Relaxed structures: Co2GaGe

One point defect at a time was put into Co2GaGe: Ge-on-Co antisite; Ga vacancy; Ge vacancy. The perfect cell has 32 atoms. Its lattice was held, and the atoms relaxed.

Co2GaGe (Fm-3m), spin-polarized, relaxed in LDA (our DFT code):
{"group": "Fm-3m", "cell": {"a": 5.654}, "sites": [["Co", "8c", 0.25, 0.25, 0.25], ["Ga", "4a", 0, 0, 0], ["Ge", "4b", 0, 0, 0.5]]}

Co2GaGe (Fm-3m), spin-polarized, relaxed in r2SCAN+rVV10 (our DFT code):
{"group": "Fm-3m", "cell": {"a": 5.714}, "sites": [["Co", "8c", 0.25, 0.25, 0.25], ["Ga", "4a", 0, 0, 0], ["Ge", "4b", 0, 0, 0.5]]}

A neutral Ge-on-Co antisite in Co2GaGe (Fm-3m), 32-atom cell, spin-polarized, relaxed in r2SCAN (our DFT code):
{"group": "F-43m", "cell": {"a": 11.468}, "sites": [["Co", "4b", 0, 0, 0.5], ["Co", "4c", 0.25, 0.25, 0.25], ["Co", "4d", 0.25, 0.25, 0.75], ["Co", "24f", 0, 0, 0.2471], ["Co", "24g", 0.0002, 0.25, 0.25], ["Ga", "16e", 0.1233, 0.1233, 0.6233], ["Ga", "16e", 0.1301, 0.1301, 0.1301], ["Ge", "4a", 0, 0, 0], ["Ge", "16e", 0.1239, 0.1239, 0.3761], ["Ge", "16e", 0.132, 0.132, 0.868]]}

A neutral Ge-on-Co antisite in Co2GaGe (Fm-3m), 32-atom cell, spin-polarized, relaxed in PBEsol (GPAW):
{"group": "F-43m", "cell": {"a": 11.468}, "sites": [["Co", "4b", 0, 0, 0.5], ["Co", "4c", 0.25, 0.25, 0.25], ["Co", "4d", 0.25, 0.25, 0.75], ["Co", "24f", 0, 0, 0.2491], ["Co", "24g", 0.0006, 0.25, 0.25], ["Ga", "16e", 0.1235, 0.1235, 0.6235], ["Ga", "16e", 0.1295, 0.1295, 0.1295], ["Ge", "4a", 0, 0, 0], ["Ge", "16e", 0.1237, 0.1237, 0.3763], ["Ge", "16e", 0.1313, 0.1313, 0.8687]]}

A neutral Ge-on-Co antisite in Co2GaGe (Fm-3m), 32-atom cell, spin-polarized, relaxed in LDA (our DFT code):
{"group": "F-43m", "cell": {"a": 11.309}, "sites": [["Co", "4b", 0, 0, 0.5], ["Co", "4c", 0.25, 0.25, 0.25], ["Co", "4d", 0.25, 0.25, 0.75], ["Co", "24f", 0, 0, 0.25], ["Co", "24g", 0.0008, 0.25, 0.25], ["Ga", "16e", 0.1236, 0.1236, 0.6236], ["Ga", "16e", 0.1294, 0.1294, 0.1294], ["Ge", "4a", 0, 0, 0], ["Ge", "16e", 0.1239, 0.1239, 0.3761], ["Ge", "16e", 0.1315, 0.1315, 0.8685]]}

A neutral Ge-on-Co antisite in Co2GaGe (Fm-3m), 32-atom cell, spin-polarized, relaxed in r2SCAN+rVV10 (our DFT code):
{"group": "F-43m", "cell": {"a": 11.429}, "sites": [["Co", "4b", 0, 0, 0.5], ["Co", "4c", 0.25, 0.25, 0.25], ["Co", "4d", 0.25, 0.25, 0.75], ["Co", "24f", 0, 0, 0.2471], ["Co", "24g", 0.0002, 0.25, 0.25], ["Ga", "16e", 0.1233, 0.1233, 0.6233], ["Ga", "16e", 0.13, 0.13, 0.13], ["Ge", "4a", 0, 0, 0], ["Ge", "16e", 0.1239, 0.1239, 0.3761], ["Ge", "16e", 0.1318, 0.1318, 0.8682]]}

A neutral Ga vacancy in Co2GaGe (Fm-3m), 32-atom cell, spin-polarized, relaxed in r2SCAN (our DFT code):
{"group": "Fm-3m", "cell": {"a": 11.468}, "sites": [["Co", "32f", 0.1241, 0.1241, 0.3759], ["Co", "32f", 0.1273, 0.1273, 0.1273], ["Ga", "4b", 0, 0, 0.5], ["Ga", "24d", 0, 0.25, 0.25], ["Ge", "8c", 0.25, 0.25, 0.25], ["Ge", "24e", 0, 0, 0.2418]]}

A neutral Ga vacancy in Co2GaGe (Fm-3m), 32-atom cell, spin-polarized, relaxed in PBEsol (GPAW):
{"group": "Fm-3m", "cell": {"a": 11.468}, "sites": [["Co", "32f", 0.124, 0.124, 0.376], ["Co", "32f", 0.1269, 0.1269, 0.1269], ["Ga", "4b", 0, 0, 0.5], ["Ga", "24d", 0, 0.25, 0.25], ["Ge", "8c", 0.25, 0.25, 0.25], ["Ge", "24e", 0, 0, 0.2415]]}

A neutral Ga vacancy in Co2GaGe (Fm-3m), 32-atom cell, spin-polarized, relaxed in LDA (our DFT code):
{"group": "Fm-3m", "cell": {"a": 11.309}, "sites": [["Co", "32f", 0.1237, 0.1237, 0.3763], ["Co", "32f", 0.1274, 0.1274, 0.1274], ["Ga", "4b", 0, 0, 0.5], ["Ga", "24d", 0, 0.25, 0.25], ["Ge", "8c", 0.25, 0.25, 0.25], ["Ge", "24e", 0, 0, 0.2408]]}

A neutral Ga vacancy in Co2GaGe (Fm-3m), 32-atom cell, spin-polarized, relaxed in r2SCAN+rVV10 (our DFT code):
{"group": "Fm-3m", "cell": {"a": 11.429}, "sites": [["Co", "32f", 0.1241, 0.1241, 0.3759], ["Co", "32f", 0.1271, 0.1271, 0.1271], ["Ga", "4b", 0, 0, 0.5], ["Ga", "24d", 0, 0.25, 0.25], ["Ge", "8c", 0.25, 0.25, 0.25], ["Ge", "24e", 0, 0, 0.2419]]}

A neutral Ge vacancy in Co2GaGe (Fm-3m), 32-atom cell, spin-polarized, relaxed in r2SCAN (our DFT code):
{"group": "Fm-3m", "cell": {"a": 11.468}, "sites": [["Co", "32f", 0.1238, 0.1238, 0.1238], ["Co", "32f", 0.1288, 0.1288, 0.3712], ["Ga", "8c", 0.25, 0.25, 0.25], ["Ga", "24e", 0, 0, 0.2608], ["Ge", "4a", 0, 0, 0], ["Ge", "24d", 0, 0.25, 0.25]]}

A neutral Ge vacancy in Co2GaGe (Fm-3m), 32-atom cell, spin-polarized, relaxed in PBEsol (GPAW):
{"group": "Fm-3m", "cell": {"a": 11.468}, "sites": [["Co", "32f", 0.1231, 0.1231, 0.1231], ["Co", "32f", 0.1295, 0.1295, 0.3705], ["Ga", "8c", 0.25, 0.25, 0.25], ["Ga", "24e", 0, 0, 0.2621], ["Ge", "4a", 0, 0, 0], ["Ge", "24d", 0, 0.25, 0.25]]}

A neutral Ge vacancy in Co2GaGe (Fm-3m), 32-atom cell, spin-polarized, relaxed in LDA (our DFT code):
{"group": "Fm-3m", "cell": {"a": 11.309}, "sites": [["Co", "32f", 0.123, 0.123, 0.123], ["Co", "32f", 0.1298, 0.1298, 0.3702], ["Ga", "8c", 0.25, 0.25, 0.25], ["Ga", "24e", 0, 0, 0.2627], ["Ge", "4a", 0, 0, 0], ["Ge", "24d", 0, 0.25, 0.25]]}

A neutral Ge vacancy in Co2GaGe (Fm-3m), 32-atom cell, spin-polarized, relaxed in r2SCAN+rVV10 (our DFT code):
{"group": "Fm-3m", "cell": {"a": 11.429}, "sites": [["Co", "32f", 0.1238, 0.1238, 0.1238], ["Co", "32f", 0.1286, 0.1286, 0.3714], ["Ga", "8c", 0.25, 0.25, 0.25], ["Ga", "24e", 0, 0, 0.2605], ["Ge", "4a", 0, 0, 0], ["Ge", "24d", 0, 0.25, 0.25]]}
